Relaxed structures: Mg4CdO5

One point defect at a time was put into Mg4CdO5: O vacancy (site 1 of 3); O vacancy (site 3 of 3); F interstitial. The perfect cell has 40 atoms. Its lattice was held, and the atoms relaxed.

A neutral O vacancy (site 1 of 3) in Mg4CdO5 (R-3m), 40-atom cell, spin-polarized, relaxed in PBE (VASP):
{"group": "R-3m", "cell": {"a": 6.138, "c": 38.187}, "sites": [["Cd", "3a", 0, 0, 0], ["Cd", "9e", 0, 0.5, 0], ["Mg", "6c", 0, 0, 0.1985], ["Mg", "6c", 0, 0, 0.4042], ["Mg", "18h", 0.0005, 0.5002, 0.4039], ["Mg", "18h", 0.0042, 0.5021, 0.8009], ["O", "6c", 0, 0, 0.1029], ["O", "6c", 0, 0, 0.2927], ["O", "9d", 0, 0.5, 0.5], ["O", "18h", 0, 0.5, 0.2926], ["O", "18h", 0.0002, 0.5001, 0.8971]]}

A neutral O vacancy (site 3 of 3) in Mg4CdO5 (R-3m), 40-atom cell, relaxed in PBE (VASP):
{"group": "R3m", "cell": {"a": 6.138, "c": 38.187}, "sites": [["Cd", "3a", 0, 0, 0.0017], ["Cd", "9b", 0.0224, 0.5112, 0.9987], ["Mg", "3a", 0, 0, 0.1986], ["Mg", "3a", 0, 0, 0.4042], ["Mg", "3a", 0, 0, 0.5969], ["Mg", "3a", 0, 0, 0.8012], ["Mg", "9b", 0.0005, 0.5002, 0.1979], ["Mg", "9b", 0.0013, 0.5007, 0.4039], ["Mg", "9b", 0.0024, 0.5012, 0.801], ["Mg", "9b", 0.016, 0.508, 0.5946], ["O", "3a", 0, 0, 0.1044], ["O", "3a", 0, 0, 0.5009], ["O", "3a", 0, 0, 0.704], ["O", "3a", 0, 0, 0.8961], ["O", "9b", 0.0049, 0.5025, 0.7092], ["O", "9b", 0.0055, 0.5027, 0.8983], ["O", "9b", 0.1668, 0.3336, 0.8341], ["O", "9b", 0.1676, 0.3353, 0.4369], ["O", "9b", 0.1686, 0.3373, 0.6252]]}

A neutral F interstitial in Mg4CdO5 (R-3m), 40-atom cell, relaxed in PBE (VASP):
41
Lattice="-3.0692 5.3161 0 -3.0692 -5.3161 0 3.0692 -1.772 12.7288" pbc="T T T"
Cd -1.518 -2.668 0.07
Cd -4.576 -2.599 0.118
Cd -3.106 -0.054 0.118
Cd -6.095 -0.025 0.068
O -3.092 -1.759 1.628
O -4.618 0.903 1.592
O -3.091 3.547 1.592
O -1.555 0.898 1.762
Mg -3.108 -3.537 2.761
Mg -4.629 -0.872 2.779
Mg -1.56 -0.856 2.761
Mg -3.078 1.777 2.761
O -1.567 -2.639 3.936
O -3.121 0.011 3.982
O -0.014 0.008 3.975
O -1.57 2.698 3.982
Mg -1.576 -4.406 5.144
Mg -3.111 -1.748 5.148
Mg -0.041 -1.748 5.144
Mg -1.577 0.91 5.14
O -0.062 -3.508 6.324
O -1.584 -0.872 6.337
O -0.037 1.808 6.337
O 1.483 -0.856 6.372
Mg -1.577 -2.634 7.516
Mg -0.07 0.041 7.527
Mg -3.121 0.05 7.517
Mg -1.604 2.677 7.517
O -1.608 0.928 8.62
O -1.583 -4.383 8.75
O -0.065 -1.753 8.75
O -3.148 -1.727 8.758
Mg -1.645 -0.878 9.893
Mg 1.452 -0.839 9.881
Mg -0.062 1.863 9.893
Mg -0.066 -3.506 9.952
F -0.219 0.126 10.707
O 0.259 -5.108 11.112
O 1.484 -2.986 11.112
O -1.587 -2.628 11.161
O 1.51 -0.872 11.801
